Relaxed structures: ZnSiO3

In ZnSiO3, a fraction x of the Zn atoms was replaced by Cu. Every composition used one cell of 10 atoms with 2 of these sites, and the atoms and the lattice relaxed.

CuSiO3 (Cm), spin-polarized, unstable to distortion according to a learned potential, relaxed in PBEsol:
{"group": "Cm", "cell": {"a": 11.867, "b": 2.754, "c": 6.212, "beta": 106.94}, "sites": [["Cu", "2a", 0.1143, 0, 0.8034], ["Cu", "2a", 0.3532, 0, 0.7081], ["O", "2a", 0.0081, 0.5, 0.7293], ["O", "2a", 0.1405, 0, 0.1391], ["O", "2a", 0.1788, 0, 0.5238], ["O", "2a", 0.32, 0.5, 0.3689], ["O", "2a", 0.3271, 0.5, 0.9394], ["O", "2a", 0.4872, 0, 0.2664], ["Si", "2a", 0.169, 0.5, 0.3215], ["Si", "2a", 0.4017, 0.5, 0.2002]]}
